Magnetic moments of DyFeSn (Pnma)

The starting structure is that of NdPtSn (Pnma), with Nd replaced by Dy, and Pt replaced by Fe.

VASP relaxed the atoms and the lattice in PBE, with PBE PAW potentials (Fe_pv, Sn_d, Dy_3), a 520 eV cutoff, Gaussian smearing of 0.1 eV and 4×6×4 k-points along the computed cell's own vectors. The spins are collinear and spin–orbit coupling is left out, so no moment has an orbital part. An atom's moment is the part within a sphere round it, so the atoms' moments needn't add up to the cell's. In a test, such moments on V to Ni lay typically 0.2 to 0.4 μB from measured ordered moments. In a test, a search of spin orders like the one below ended with antiparallel spins for three in four known antiferromagnets, and with parallel ones for seven in eight ferromagnets.

Computing times, on virtual CPUs of a shared server
Method | k-points | Work | Runs | Total CPU time
PBE (VASP) | 4×6×4 | 1 cell of 12 atoms, relaxed | 10 | 14 h
A total includes any relaxation, mostly from another method's geometry, and further runs for band edges, spin states, other properties or references, whose cells and meshes can differ.

The 4f electrons of Dy are frozen in the core, as in Dy³⁺, so no computed moment includes theirs. By Hund's rules the free ion has 10 μB, from spin and orbit together, and a crystal's field can lower that. The PBE formation energy is against the pure elements, each relaxed by the same method, and has no fitted corrections. In a test on known compounds, such values lay typically 0.05 eV per atom from measured enthalpies, and over 0.18 in one case of ten. It doesn't show whether the crystal is stable against other compounds.

The crystal is orthorhombic (Pnma). Its 12-atom cell in POSCAR format:
DyFeSn
1.0
7.3456 0 0
0 4.5901 0
0 0 7.5708
Fe Sn Dy
4 4 4
Direct
0.8428 0.25 0.0685
0.3428 0.25 0.4315
0.6572 0.75 0.5685
0.1572 0.75 0.9315
0.7083 0.25 0.3987
0.2083 0.25 0.1013
0.2917 0.75 0.6013
0.7917 0.75 0.8987
0.4844 0.75 0.2048
0.0156 0.25 0.7048
0.9844 0.75 0.2952
0.5156 0.25 0.7952

Spin moments in μB, without the 4f electrons of Dy, in the same order of atoms:
PBE: 2.18 2.18 −2.18 −2.18 0.00 0.00 0.00 0.00 −0.05 0.05 −0.05 0.05

Property | Method and value
Net spin moment of the 12-atom cell, without the 4f electrons of Dy | PBE gives 0.00 μB
Formation energy | PBE gives −0.336 eV/atom
Volume | PBE gives 21.27 Å³ per atom

In PBE the state given has antiparallel spins that cancel, and no gap or one of under 0.1 eV. Its spins started with sizes of 3 μB on Fe. The crystal was first relaxed from a start with parallel spins, and two other patterns of signs were then tried at that geometry. The lower lay 45 meV per atom of Fe below the first state, so it was relaxed in its turn and is the one given. The first had parallel spins, with a net moment of 8.40 μB for this cell. An order that wasn't tried may lie lower. The relaxation kept the symmetry of the atoms and their starting spins. Any distortions of under 0.02 Å were then averaged out.